Relaxed structures: YAlO3

Biaxial strain was applied to YAlO3 in the (0001) plane. Positive strain is tensile. Indices refer to the conventional cell of the ordered crystal (R-3c). The atoms and the rest of the lattice relaxed, so that the only stress is the imposed one.

YAlO3 (R-3c), relaxed in HSE06 (VASP):
{"group": "R-3c", "cell": {"a": 5.253, "c": 12.618}, "sites": [["Al", "6b", 0, 0, 0], ["O", "18e", 0, 0.4249, 0.75], ["Y", "6a", 0, 0, 0.25]]}

YAlO3 (R-3c), -1.2% biaxial strain in the (0001) plane, relaxed in HSE06 (VASP):
{"group": "R-3c", "cell": {"a": 5.19, "c": 12.695}, "sites": [["Al", "6b", 0, 0, 0], ["O", "18e", 0, 0.4274, 0.75], ["Y", "6a", 0, 0, 0.25]]}

YAlO3 (R-3c), -1.2% biaxial strain in the (0001) plane, relaxed in PBEsol (VASP):
{"group": "R-3c", "cell": {"a": 5.193, "c": 12.677}, "sites": [["Al", "6b", 0, 0, 0], ["O", "18e", 0, 0.4268, 0.75], ["Y", "6a", 0, 0, 0.25]]}

YAlO3 (R-3c), -1.2% biaxial strain in the (0001) plane, relaxed in r2SCAN (VASP):
{"group": "R-3c", "cell": {"a": 5.196, "c": 12.712}, "sites": [["Al", "6b", 0, 0, 0], ["O", "18e", 0, 0.4293, 0.75], ["Y", "6a", 0, 0, 0.25]]}

YAlO3 (R-3c), +1.2% biaxial strain in the (0001) plane, relaxed in HSE06 (VASP):
{"group": "R-3c", "cell": {"a": 5.316, "c": 12.547}, "sites": [["Al", "6b", 0, 0, 0], ["O", "18e", 0, 0.4226, 0.75], ["Y", "6a", 0, 0, 0.25]]}

YAlO3 (R-3c), +1.2% biaxial strain in the (0001) plane, relaxed in PBEsol (VASP):
{"group": "R-3c", "cell": {"a": 5.32, "c": 12.521}, "sites": [["Al", "6b", 0, 0, 0], ["O", "18e", 0, 0.4219, 0.75], ["Y", "6a", 0, 0, 0.25]]}

YAlO3 (R-3c), +1.2% biaxial strain in the (0001) plane, relaxed in r2SCAN (VASP):
{"group": "R-3c", "cell": {"a": 5.322, "c": 12.564}, "sites": [["Al", "6b", 0, 0, 0], ["O", "18e", 0, 0.4245, 0.75], ["Y", "6a", 0, 0, 0.25]]}

YAlO3 (R-3c), +2.4% biaxial strain in the (0001) plane, relaxed in HSE06 (VASP):
{"group": "R-3c", "cell": {"a": 5.379, "c": 12.48}, "sites": [["Al", "6b", 0, 0, 0], ["O", "18e", 0, 0.4206, 0.75], ["Y", "6a", 0, 0, 0.25]]}

YAlO3 (R-3c), +2.4% biaxial strain in the (0001) plane, relaxed in PBEsol (VASP):
{"group": "R-3c", "cell": {"a": 5.383, "c": 12.451}, "sites": [["Al", "6b", 0, 0, 0], ["O", "18e", 0, 0.4198, 0.75], ["Y", "6a", 0, 0, 0.25]]}

YAlO3 (R-3c), +2.4% biaxial strain in the (0001) plane, relaxed in r2SCAN (VASP):
{"group": "R-3c", "cell": {"a": 5.385, "c": 12.497}, "sites": [["Al", "6b", 0, 0, 0], ["O", "18e", 0, 0.4225, 0.75], ["Y", "6a", 0, 0, 0.25]]}

YAlO3 (R-3c), +2.4% biaxial strain in the (0001) plane, other dimensions held, relaxed in HSE06 (VASP):
{"group": "R-3c", "cell": {"a": 5.379, "c": 12.618}, "sites": [["Al", "6b", 0, 0, 0], ["O", "18e", 0, 0.4205, 0.75], ["Y", "6a", 0, 0, 0.25]]}

YAlO3 (R-3c), +2.4% biaxial strain in the (0001) plane, other dimensions held, relaxed in PBEsol (VASP):
{"group": "R-3c", "cell": {"a": 5.383, "c": 12.597}, "sites": [["Al", "6b", 0, 0, 0], ["O", "18e", 0, 0.4197, 0.75], ["Y", "6a", 0, 0, 0.25]]}

YAlO3 (R-3c), +2.4% biaxial strain in the (0001) plane, other dimensions held, relaxed in r2SCAN (VASP):
{"group": "R-3c", "cell": {"a": 5.385, "c": 12.635}, "sites": [["Al", "6b", 0, 0, 0], ["O", "18e", 0, 0.4225, 0.75], ["Y", "6a", 0, 0, 0.25]]}
